Crystal record: Hf3Ge3Si6N16 (P1)

Hf3Ge3Si6N16 was built from Ge3Si3N8 (Cc; itself made from Si3N4 by substitution) by replacing 50% of the Ge by Sn in an ordered pattern, then replacing Sn by Hf.

r2SCAN: meta-GGA DFT (VASP), gave the structure
HSE06@PBE: hybrid DFT (GPAW), at the r2SCAN geometry

Computing times, on virtual CPUs of a shared Intel Xeon server
Method | k-points | One run
r2SCAN (VASP) | 3×3×4 | not given
r2SCAN (GPAW) | 3×3×4 | 45 min on 8 CPUs
SCAN (VASP) | 3×3×4 | not given
HSE06@PBE (GPAW) | 2×2×2 | 5.6 min on 6 CPUs
One run is the wall time to compute the 28-atom cell from scratch, at fixed geometry with those k-points, plus any analysis of its bands, orbitals and charges, which differs between methods.

The crystal is triclinic (P1). Its primitive cell in POSCAR format:
Hf3Ge3Si6N16
1.0
0.1653 -4.0142 -6.9873
0.2192 -4.1261 6.9934
-6.0443 0.019 -0.0099
N Si Hf Ge
16 6 3 3
Direct
0.9433 0.6048 0.5688
0.4011 0.3454 0.5185
0.0468 0.6671 0.0062
0.6709 0.0213 0.5149
0.9917 0.0011 0.9916
0.6755 0.6441 0.2458
0.0328 0.0291 0.4915
0.3684 0.6657 0.3559
0.9648 0.3043 0.7862
0.6104 0.9504 0.0702
0.3291 0.3708 0.0229
0.6698 0.3686 0.8666
0.6278 0.6714 0.7785
0.3106 0.97 0.2855
0.0074 0.3195 0.2468
0.3229 0.0204 0.7525
0.498 0.4308 0.8016
0.4945 0.9048 0.3105
0.2677 0.0949 0.5062
0.9084 0.4948 0.8105
0.4337 0.4968 0.2887
0.0761 0.2474 0.008
0.6016 0.0949 0.8134
0.8151 0.7617 0.5349
0.0926 0.5974 0.3109
0.7344 0.8155 0.0295
0.9305 0.1828 0.4959
0.1742 0.9243 0.9954

Band gap (eV): r2SCAN gives 3.45, HSE06@PBE gives 4.34
Formation energy (eV/atom): r2SCAN gives −1.074
Volume per atom (Å³): r2SCAN gives 12.28
Harmonic-mean electron mass (m_e): r2SCAN gives 0.483

In r2SCAN the gap is direct; the valence edge is mainly N p; the conduction edge is mainly N s and Ge s. In GPAW, r2SCAN gives a formation energy of −0.976 eV/atom.

At 0 K, the machine-learned potential PET-OMat-S+D3(BJ) finds no imaginary vibration in a supercell of 56 atoms.